Relaxed structures: Fe5Ir

Films of Fe5Ir with (010) faces were cut to different thicknesses. Each has the bulk's composition, and bare surfaces. The in-plane lattice was held at the bulk's, and all atoms relaxed.

The (010) surface of Fe5Ir (Cmmm), 4.3 Å film, spin-polarized, relaxed in r2SCAN:
6
Lattice="4.1074 0 0 0 4.1209 0 0 0 15.9503" pbc="T T F"
Fe 0 0 6.533
Fe 2.054 2.06 6.533
Ir 2.054 0 7.975
Fe 0 2.06 7.975
Fe 0 0 9.417
Fe 2.054 2.06 9.417

The (010) surface of Fe5Ir (Cmmm), 4.3 Å film, spin-polarized, relaxed in PBEsol:
6
Lattice="4.0406 0 0 0 4.0406 0 0 0 15.9503" pbc="T T F"
Fe 0 0 6.531
Fe 2.02 2.02 6.531
Ir 2.02 0 7.975
Fe 0 2.02 7.975
Fe 0 0 9.42
Fe 2.02 2.02 9.42

The (010) surface of Fe5Ir (Cmmm), 8.6 Å film, spin-polarized, relaxed in r2SCAN:
12
Lattice="4.1071 0 0 0 4.1212 0 0 0 20.2714" pbc="T T F"
Fe 0 0 6.508
Fe 2.054 2.061 6.5
Ir 2.054 0 7.887
Fe 0 2.061 7.902
Fe 0 0 9.442
Fe 2.054 2.061 9.44
Fe 2.054 0 10.831
Fe 0 2.061 10.829
Fe 0 0 12.369
Ir 2.054 2.061 12.384
Fe 2.054 0 13.772
Fe 0 2.061 13.763

The (010) surface of Fe5Ir (Cmmm), 8.6 Å film, spin-polarized, relaxed in PBEsol:
12
Lattice="4.0403 0 0 0 4.0409 0 0 0 20.2714" pbc="T T F"
Fe 0 0 6.562
Fe 2.02 2.02 6.571
Ir 2.02 0 7.954
Fe 0 2.02 7.955
Fe 0 0 9.47
Fe 2.02 2.02 9.479
Fe 2.02 0 10.792
Fe 0 2.02 10.801
Fe 0 0 12.317
Ir 2.02 2.02 12.317
Fe 2.02 0 13.7
Fe 0 2.02 13.709

The (010) surface of Fe5Ir (Cmmm), 13.0 Å film, spin-polarized, relaxed in r2SCAN:
18
Lattice="4.1071 0 0 0 4.1212 0 0 0 24.5924" pbc="T T F"
Fe 0 0 6.482
Fe 2.054 2.061 6.479
Ir 2.054 0 7.866
Fe 0 2.061 7.87
Fe 0 0 9.416
Fe 2.054 2.061 9.395
Fe 2.054 0 10.807
Fe 0 2.061 10.809
Fe 0 0 12.296
Ir 2.054 2.061 12.296
Fe 2.054 0 13.785
Fe 0 2.061 13.783
Fe 0 0 15.176
Fe 2.054 2.061 15.197
Ir 2.054 0 16.727
Fe 0 2.061 16.722
Fe 0 0 18.111
Fe 2.054 2.061 18.114

The (010) surface of Fe5Ir (Cmmm), 13.0 Å film, spin-polarized, relaxed in PBEsol:
18
Lattice="4.0403 0 0 0 4.0409 0 0 0 24.5924" pbc="T T F"
Fe 0 0 6.544
Fe 2.02 2.02 6.556
Ir 2.02 0 7.948
Fe 0 2.02 7.955
Fe 0 0 9.464
Fe 2.02 2.02 9.461
Fe 2.02 0 10.819
Fe 0 2.02 10.824
Fe 0 0 12.296
Ir 2.02 2.02 12.296
Fe 2.02 0 13.774
Fe 0 2.02 13.768
Fe 0 0 15.128
Fe 2.02 2.02 15.132
Ir 2.02 0 16.645
Fe 0 2.02 16.638
Fe 0 0 18.049
Fe 2.02 2.02 18.036

The (010) surface of Fe5Ir (Cmmm), 17.3 Å film, spin-polarized, relaxed in r2SCAN:
24
Lattice="4.1071 0 0 0 4.1212 0 0 0 28.9135" pbc="T T F"
Fe 0 0 6.457
Fe 2.054 2.061 6.451
Ir 2.054 0 7.838
Fe 0 2.061 7.84
Fe 0 0 9.389
Fe 2.054 2.061 9.366
Fe 2.054 0 10.779
Fe 0 2.061 10.783
Fe 0 0 12.26
Ir 2.054 2.061 12.273
Fe 2.054 0 13.738
Fe 0 2.061 13.758
Fe 0 0 15.156
Fe 2.054 2.061 15.176
Ir 2.054 0 16.64
Fe 0 2.061 16.654
Fe 0 0 18.131
Fe 2.054 2.061 18.135
Fe 2.054 0 19.547
Fe 0 2.061 19.524
Fe 0 0 21.074
Ir 2.054 2.061 21.076
Fe 2.054 0 22.462
Fe 0 2.061 22.457

The (010) surface of Fe5Ir (Cmmm), 17.3 Å film, spin-polarized, relaxed in PBEsol:
24
Lattice="4.0403 0 0 0 4.0409 0 0 0 28.9135" pbc="T T F"
Fe 0 0 6.548
Fe 2.02 2.02 6.558
Ir 2.02 0 7.952
Fe 0 2.02 7.961
Fe 0 0 9.464
Fe 2.02 2.02 9.464
Fe 2.02 0 10.821
Fe 0 2.02 10.829
Fe 0 0 12.294
Ir 2.02 2.02 12.299
Fe 2.02 0 13.77
Fe 0 2.02 13.777
Fe 0 0 15.137
Fe 2.02 2.02 15.143
Ir 2.02 0 16.614
Fe 0 2.02 16.619
Fe 0 0 18.084
Fe 2.02 2.02 18.093
Fe 2.02 0 19.449
Fe 0 2.02 19.45
Fe 0 0 20.953
Ir 2.02 2.02 20.962
Fe 2.02 0 22.356
Fe 0 2.02 22.365
